Relaxed structures: CdZnO2

Films of CdZnO2 with (100) faces were cut to different thicknesses. Each has the bulk's composition, and bare surfaces. Indices refer to the conventional cell of the ordered crystal (Pna21). The in-plane lattice was held at the bulk's, and all atoms relaxed.

CdZnO2 (Pna21), relaxed in r2SCAN+rVV10:
{"group": "Pna2_1", "cell": {"a": 5.873, "b": 6.876, "c": 5.427}, "sites": [["Cd", "4a", 0.0896, 0.1229, 0.9987], ["O", "4a", 0.0609, 0.6076, 0.3625], ["O", "4a", 0.1002, 0.1423, 0.4062], ["Zn", "4a", 0.0766, 0.6266, 0.0015]]}

The (100) surface of CdZnO2 (Pna21), 5.9 Å film, relaxed in HSE06:
16
Lattice="6.8929 0 0 0 5.4693 0 0 0 17.1153" pbc="T T F"
O 2.465 0.555 6.531
O 6.178 0.825 6.679
Cd 2.524 2.613 6.869
Zn 6.064 2.612 7.15
Cd 4.35 0.003 7.274
Zn 0.848 0.006 7.384
O 0.759 3.533 7.597
O 4.383 3.321 7.678
O 0.937 0.587 9.437
O 4.205 0.798 9.518
Zn 4.295 2.74 9.731
Cd 0.904 2.738 9.841
Zn 2.617 5.347 9.965
Cd 5.971 5.348 10.246
O 2.732 3.559 10.436
O 5.912 3.289 10.585

The (100) surface of CdZnO2 (Pna21), 5.9 Å film, relaxed in PBEsol:
16
Lattice="6.8654 0 0 0 5.4516 0 0 0 17.1153" pbc="T T F"
O 2.444 0.549 6.477
O 6.159 0.829 6.648
Cd 2.515 2.573 6.995
Cd 4.327 0.005 7.23
Zn 6.043 2.583 7.217
Zn 0.848 0.01 7.362
O 0.745 3.541 7.649
O 4.38 3.333 7.735
O 0.948 0.607 9.38
O 4.177 0.815 9.466
Zn 4.281 2.735 9.754
Cd 0.894 2.731 9.885
Zn 2.611 5.309 9.898
Cd 5.947 5.299 10.12
O 2.727 3.555 10.467
O 5.876 3.275 10.638

The (100) surface of CdZnO2 (Pna21), 5.9 Å film, relaxed in r2SCAN:
16
Lattice="6.8901 0 0 0 5.4533 0 0 0 17.1153" pbc="T T F"
O 2.454 0.538 6.505
O 6.189 0.831 6.664
Cd 2.517 2.594 6.917
Cd 4.352 0.008 7.25
Zn 6.063 2.598 7.193
Zn 0.85 0.009 7.384
O 0.748 3.534 7.635
O 4.387 3.316 7.709
O 0.942 0.589 9.406
O 4.193 0.807 9.481
Zn 4.295 2.736 9.731
Cd 0.907 2.735 9.865
Zn 2.618 5.325 9.923
Cd 5.962 5.321 10.198
O 2.744 3.557 10.451
O 5.899 3.264 10.61

The (100) surface of CdZnO2 (Pna21), 5.9 Å film, relaxed in r2SCAN+rVV10:
16
Lattice="6.872 0 0 0 5.4281 0 0 0 17.1153" pbc="T T F"
O 2.447 0.53 6.493
O 6.176 0.828 6.648
Cd 2.509 2.58 6.929
Cd 4.343 0.01 7.246
Zn 6.046 2.585 7.202
Zn 0.847 0.012 7.381
O 4.374 3.303 7.725
O 0.746 3.518 7.653
O 0.938 0.589 9.39
O 4.182 0.804 9.462
Zn 4.283 2.726 9.734
Cd 0.907 2.724 9.87
Zn 2.61 5.299 9.913
Cd 5.946 5.294 10.187
O 2.74 3.542 10.468
O 5.883 3.244 10.622

The (100) surface of CdZnO2 (Pna21), 8.8 Å film, relaxed in HSE06:
24
Lattice="6.8929 0 0 0 5.4693 0 0 0 20.0534" pbc="T T F"
O 2.464 0.532 6.502
O 6.15 0.78 6.745
Cd 2.527 2.599 6.749
Zn 6.042 2.594 7.073
Zn 0.869 0.02 7.445
Cd 4.3 0.014 7.43
O 0.753 3.512 7.513
O 4.365 3.29 7.665
O 0.987 0.565 9.445
O 4.179 0.784 9.574
Zn 4.287 2.746 9.64
Cd 0.885 2.765 9.646
Zn 2.606 0.012 10.413
Cd 6.008 0.03 10.407
O 2.714 3.518 10.48
O 5.906 3.3 10.609
O 2.528 0.555 12.388
O 6.139 0.778 12.54
Cd 2.593 2.749 12.624
Zn 6.024 2.755 12.608
Zn 0.851 5.328 12.981
O 0.743 3.515 13.308
Cd 4.366 5.333 13.304
O 4.429 3.267 13.551

The (100) surface of CdZnO2 (Pna21), 8.8 Å film, relaxed in PBEsol:
24
Lattice="6.8654 0 0 0 5.4516 0 0 0 20.0534" pbc="T T F"
O 2.454 0.504 6.48
O 6.137 0.773 6.728
Cd 2.519 2.557 6.844
Zn 6.027 2.565 7.141
Zn 0.872 0.025 7.445
Cd 4.289 0.014 7.425
O 0.748 3.518 7.546
O 4.36 3.29 7.708
O 0.992 0.576 9.417
O 4.157 0.798 9.559
Zn 4.272 2.75 9.659
Cd 0.877 2.767 9.676
Zn 2.593 0.024 10.394
Cd 5.989 0.041 10.377
O 2.709 3.524 10.495
O 5.873 3.302 10.637
O 2.505 0.564 12.345
O 6.117 0.792 12.507
Cd 2.576 2.739 12.628
Zn 5.993 2.75 12.609
Zn 0.839 5.291 12.913
Cd 4.346 5.283 13.209
O 0.729 3.499 13.325
O 4.411 3.229 13.573

The (100) surface of CdZnO2 (Pna21), 8.8 Å film, relaxed in r2SCAN:
24
Lattice="6.8901 0 0 0 5.4533 0 0 0 20.0534" pbc="T T F"
O 2.456 0.508 6.486
O 6.159 0.778 6.751
Cd 2.52 2.582 6.779
Zn 6.041 2.582 7.115
Cd 4.298 0.015 7.429
Zn 0.875 0.024 7.453
O 0.746 3.514 7.534
O 4.365 3.277 7.69
O 0.998 0.561 9.431
O 4.167 0.792 9.567
Zn 4.284 2.745 9.647
Cd 0.885 2.763 9.666
Zn 2.606 0.019 10.406
Cd 6.005 0.037 10.387
O 2.723 3.519 10.486
O 5.892 3.288 10.622
O 2.525 0.55 12.364
O 6.144 0.787 12.519
Cd 2.592 2.742 12.624
Zn 6.015 2.75 12.601
Zn 0.849 5.309 12.938
O 0.731 3.505 13.303
Cd 4.371 5.308 13.275
O 4.434 3.234 13.568

The (100) surface of CdZnO2 (Pna21), 8.8 Å film, relaxed in r2SCAN+rVV10:
24
Lattice="6.872 0 0 0 5.4281 0 0 0 20.0534" pbc="T T F"
O 2.449 0.498 6.479
O 6.142 0.771 6.747
Cd 2.51 2.569 6.787
Zn 6.023 2.57 7.124
Cd 4.284 0.017 7.435
Zn 0.874 0.026 7.458
O 0.742 3.497 7.55
O 4.35 3.261 7.7
O 0.998 0.56 9.426
O 4.155 0.789 9.563
Zn 4.273 2.737 9.648
Cd 0.882 2.754 9.673
Zn 2.599 0.023 10.405
Cd 5.99 0.04 10.38
O 2.717 3.503 10.491
O 5.875 3.274 10.627
O 2.522 0.547 12.354
O 6.13 0.783 12.504
Cd 2.588 2.732 12.618
Zn 5.998 2.74 12.596
Zn 0.849 5.284 12.93
O 0.73 3.485 13.306
Cd 4.362 5.283 13.267
O 4.423 3.212 13.574

The (100) surface of CdZnO2 (Pna21), 11.8 Å film, relaxed in HSE06:
32
Lattice="6.8929 0 0 0 5.4693 0 0 0 22.9914" pbc="T T F"
O 2.482 0.522 6.508
O 6.147 0.764 6.725
Cd 2.542 2.592 6.724
Zn 6.046 2.58 7.033
Zn 0.871 0.016 7.431
Cd 4.308 0.009 7.473
O 0.758 3.503 7.474
O 4.377 3.276 7.658
O 0.985 0.556 9.421
O 4.192 0.768 9.609
Zn 4.3 2.729 9.62
Cd 0.881 2.752 9.589
Zn 2.584 0.025 10.447
O 2.711 3.514 10.442
Cd 6.041 0.037 10.476
O 5.918 3.29 10.609
O 2.472 0.556 12.383
O 6.158 0.78 12.549
Cd 2.594 2.771 12.516
Zn 6.03 2.76 12.545
Cd 4.327 0.017 13.402
O 0.745 3.503 13.382
Zn 0.854 5.464 13.371
O 4.431 3.29 13.571
O 0.931 0.541 15.333
O 4.204 0.768 15.518
Cd 0.862 2.744 15.518
Zn 4.318 2.751 15.561
Zn 2.6 5.315 15.958
O 2.7 3.498 16.266
Cd 5.988 5.327 16.268
O 5.929 3.257 16.483

The (100) surface of CdZnO2 (Pna21), 11.8 Å film, relaxed in PBEsol:
32
Lattice="6.8654 0 0 0 5.4516 0 0 0 22.9914" pbc="T T F"
O 2.47 0.489 6.502
O 6.129 0.75 6.72
Cd 2.531 2.549 6.821
Zn 6.029 2.547 7.107
Zn 0.87 0.018 7.444
Cd 4.294 0.007 7.487
O 0.749 3.505 7.509
O 4.37 3.272 7.704
O 0.985 0.558 9.411
O 4.168 0.779 9.611
Cd 0.871 2.749 9.622
Zn 4.283 2.73 9.645
Zn 2.57 0.037 10.441
Cd 6.017 0.045 10.468
O 2.704 3.522 10.454
O 5.884 3.291 10.633
O 2.452 0.566 12.358
O 6.137 0.796 12.537
Cd 2.584 2.771 12.523
Zn 6.002 2.763 12.55
Zn 0.851 0.004 13.347
Cd 4.304 0.023 13.369
O 0.735 3.505 13.38
O 4.418 3.284 13.581
O 0.937 0.546 15.288
O 4.182 0.779 15.483
Cd 0.861 2.732 15.504
Zn 4.303 2.744 15.548
Zn 2.596 5.273 15.884
Cd 5.964 5.275 16.17
O 2.696 3.476 16.272
O 5.903 3.214 16.489

The (100) surface of CdZnO2 (Pna21), 11.8 Å film, relaxed in r2SCAN:
32
Lattice="6.8901 0 0 0 5.4533 0 0 0 22.9914" pbc="T T F"
O 2.476 0.496 6.501
O 6.149 0.757 6.734
Cd 2.537 2.575 6.754
Zn 6.045 2.565 7.077
Zn 0.874 0.018 7.438
Cd 4.303 0.009 7.49
O 0.75 3.503 7.49
O 4.378 3.26 7.687
O 0.995 0.549 9.411
O 4.182 0.775 9.621
Cd 0.882 2.75 9.607
Zn 4.299 2.728 9.633
Zn 2.58 0.032 10.447
O 2.72 3.517 10.447
Cd 6.043 0.042 10.469
O 5.907 3.279 10.621
O 2.462 0.552 12.37
O 6.165 0.79 12.545
Cd 2.598 2.769 12.522
Zn 6.026 2.759 12.545
Zn 0.854 0.001 13.358
Cd 4.327 0.023 13.384
O 0.737 3.502 13.371
O 4.44 3.276 13.58
O 0.933 0.533 15.305
O 4.195 0.776 15.501
Cd 0.858 2.736 15.501
Zn 4.319 2.745 15.553
Zn 2.6 5.292 15.914
Cd 5.982 5.302 16.237
O 2.704 3.484 16.257
O 5.921 3.223 16.49

The (100) surface of CdZnO2 (Pna21), 11.8 Å film, relaxed in r2SCAN+rVV10:
32
Lattice="6.872 0 0 0 5.4281 0 0 0 22.9914" pbc="T T F"
O 2.471 0.485 6.5
O 6.13 0.748 6.738
Cd 2.529 2.562 6.764
Zn 6.028 2.552 7.09
Zn 0.873 0.02 7.446
Cd 4.289 0.01 7.507
O 0.748 3.485 7.507
O 4.364 3.242 7.701
O 0.996 0.546 9.41
O 4.171 0.772 9.627
Cd 0.882 2.741 9.617
Zn 4.288 2.719 9.639
Zn 2.572 0.036 10.452
Cd 6.03 0.046 10.467
O 2.715 3.503 10.455
O 5.892 3.265 10.624
O 2.456 0.551 12.367
O 6.151 0.789 12.536
Cd 2.594 2.76 12.525
Zn 6.008 2.75 12.54
Zn 0.852 0.005 13.352
Cd 4.318 0.027 13.375
O 0.735 3.486 13.365
O 4.432 3.261 13.581
O 0.928 0.528 15.291
O 4.184 0.771 15.485
Cd 0.853 2.724 15.484
Zn 4.309 2.734 15.546
Zn 2.592 5.266 15.902
Cd 5.965 5.276 16.228
O 2.694 3.462 16.254
O 5.907 3.199 16.491

The (100) surface of CdZnO2 (Pna21), 14.7 Å film, relaxed in HSE06:
40
Lattice="6.8929 0 0 0 5.4693 0 0 0 25.9295" pbc="T T F"
O 2.481 0.516 6.51
O 6.147 0.756 6.704
Cd 2.541 2.587 6.713
Zn 6.046 2.572 7.011
Zn 0.866 0.011 7.426
Cd 4.313 0.004 7.466
O 0.754 3.496 7.46
O 4.38 3.269 7.642
O 0.97 0.548 9.417
O 4.195 0.761 9.6
Cd 0.869 2.745 9.572
Zn 4.3 2.722 9.6
Zn 2.58 0.023 10.432
O 2.707 3.509 10.414
Cd 6.035 0.035 10.503
O 5.911 3.283 10.604
O 2.47 0.553 12.361
Zn 6.021 2.747 12.528
Cd 2.598 2.762 12.474
O 6.147 0.77 12.575
Zn 0.872 0.012 13.401
O 0.746 3.505 13.355
Cd 4.295 0.028 13.456
O 4.423 3.287 13.569
O 0.982 0.548 15.326
Cd 0.858 2.769 15.427
O 4.186 0.775 15.515
Zn 4.313 2.758 15.498
O 2.698 3.495 16.329
Zn 2.593 5.456 16.33
Cd 6.024 0.01 16.357
O 5.923 3.282 16.512
O 2.513 0.534 18.288
O 6.139 0.762 18.47
Cd 2.58 2.738 18.463
Zn 6.027 2.746 18.503
Zn 0.847 5.307 18.919
O 0.746 3.49 19.226
Cd 4.352 5.322 19.216
O 4.412 3.251 19.42

The (100) surface of CdZnO2 (Pna21), 14.7 Å film, relaxed in PBEsol:
40
Lattice="6.8654 0 0 0 5.4516 0 0 0 25.9295" pbc="T T F"
O 2.471 0.48 6.515
O 6.13 0.739 6.711
Cd 2.532 2.543 6.818
Zn 6.031 2.537 7.094
Zn 0.868 0.011 7.451
O 0.748 3.497 7.502
Cd 4.3 5.451 7.494
O 4.374 3.262 7.695
O 0.972 0.546 9.42
O 4.173 0.769 9.615
Cd 0.862 2.739 9.613
Zn 4.285 2.72 9.633
Zn 2.568 0.032 10.44
O 2.701 3.515 10.434
Cd 6.013 0.042 10.509
O 5.88 3.282 10.633
O 2.454 0.557 12.352
Zn 5.996 2.747 12.54
Cd 2.588 2.759 12.489
O 6.128 0.784 12.575
Zn 0.869 0.022 13.39
Cd 4.278 0.033 13.44
O 0.737 3.51 13.354
O 4.411 3.283 13.577
O 0.986 0.557 15.297
Cd 0.853 2.768 15.42
O 4.164 0.789 15.496
Zn 4.297 2.758 15.489
Cd 6.003 0.013 16.317
O 2.692 3.494 16.314
Zn 2.581 5.445 16.297
O 5.893 3.272 16.51
O 2.491 0.536 18.234
O 6.117 0.771 18.427
Cd 2.565 2.725 18.436
Zn 5.998 2.737 18.478
Zn 0.835 5.263 18.835
Cd 4.333 5.269 19.112
O 0.735 3.465 19.219
O 4.394 3.206 19.415

The (100) surface of CdZnO2 (Pna21), 14.7 Å film, relaxed in r2SCAN:
40
Lattice="6.8901 0 0 0 5.4533 0 0 0 25.9295" pbc="T T F"
O 2.477 0.49 6.512
O 6.151 0.747 6.716
Cd 2.538 2.57 6.75
Zn 6.047 2.555 7.057
Zn 0.87 0.012 7.44
Cd 4.311 0.002 7.49
O 0.747 3.495 7.48
O 4.384 3.252 7.675
O 0.978 0.539 9.414
O 4.188 0.766 9.618
Cd 0.869 2.742 9.594
Zn 4.3 2.718 9.617
Zn 2.577 0.029 10.435
O 2.715 3.511 10.42
Cd 6.037 0.039 10.509
O 5.9 3.27 10.622
O 2.46 0.548 12.352
Zn 6.017 2.745 12.535
Cd 2.599 2.76 12.483
O 6.153 0.78 12.583
O 0.737 3.506 13.347
Zn 0.873 0.018 13.395
Cd 4.291 0.033 13.446
O 4.43 3.275 13.577
O 0.99 0.544 15.308
Cd 0.853 2.766 15.421
O 4.175 0.785 15.509
Zn 4.313 2.755 15.494
Cd 6.021 0.015 16.336
O 2.702 3.493 16.311
Zn 2.59 5.445 16.312
O 5.912 3.266 16.515
O 2.506 0.525 18.254
O 6.143 0.769 18.45
Cd 2.579 2.729 18.439
Zn 6.02 2.739 18.489
Zn 0.843 5.281 18.872
O 0.739 3.474 19.214
Cd 4.352 5.297 19.179
O 4.413 3.216 19.418

The (100) surface of CdZnO2 (Pna21), 14.7 Å film, relaxed in r2SCAN+rVV10:
40
Lattice="6.872 0 0 0 5.4281 0 0 0 25.9295" pbc="T T F"
O 2.472 0.477 6.519
O 6.132 0.736 6.721
Cd 2.53 2.557 6.765
Zn 6.029 2.54 7.072
Zn 0.867 0.013 7.453
Cd 4.298 0.003 7.513
O 0.744 3.477 7.5
O 4.37 3.233 7.694
O 0.975 0.536 9.419
O 4.177 0.762 9.63
Cd 0.868 2.733 9.607
Zn 4.289 2.71 9.628
Zn 2.568 0.032 10.442
O 2.709 3.497 10.431
Cd 6.024 0.042 10.516
O 5.884 3.256 10.63
O 2.451 0.547 12.352
Zn 6.001 2.737 12.535
Cd 2.593 2.751 12.489
O 6.137 0.778 12.584
O 0.735 3.492 13.346
Zn 0.871 0.023 13.394
Cd 4.279 0.037 13.441
O 4.421 3.261 13.577
O 0.988 0.542 15.3
Cd 0.849 2.756 15.414
O 4.163 0.782 15.498
Zn 4.304 2.746 15.487
Cd 6.005 0.019 16.323
O 2.695 3.476 16.299
Zn 2.583 5.424 16.301
O 5.897 3.25 16.511
O 2.502 0.519 18.236
O 6.128 0.763 18.43
Cd 2.574 2.717 18.417
Zn 6.005 2.727 18.477
Zn 0.843 5.254 18.857
O 0.74 3.45 19.209
Cd 4.342 5.271 19.164
O 4.4 3.191 19.411
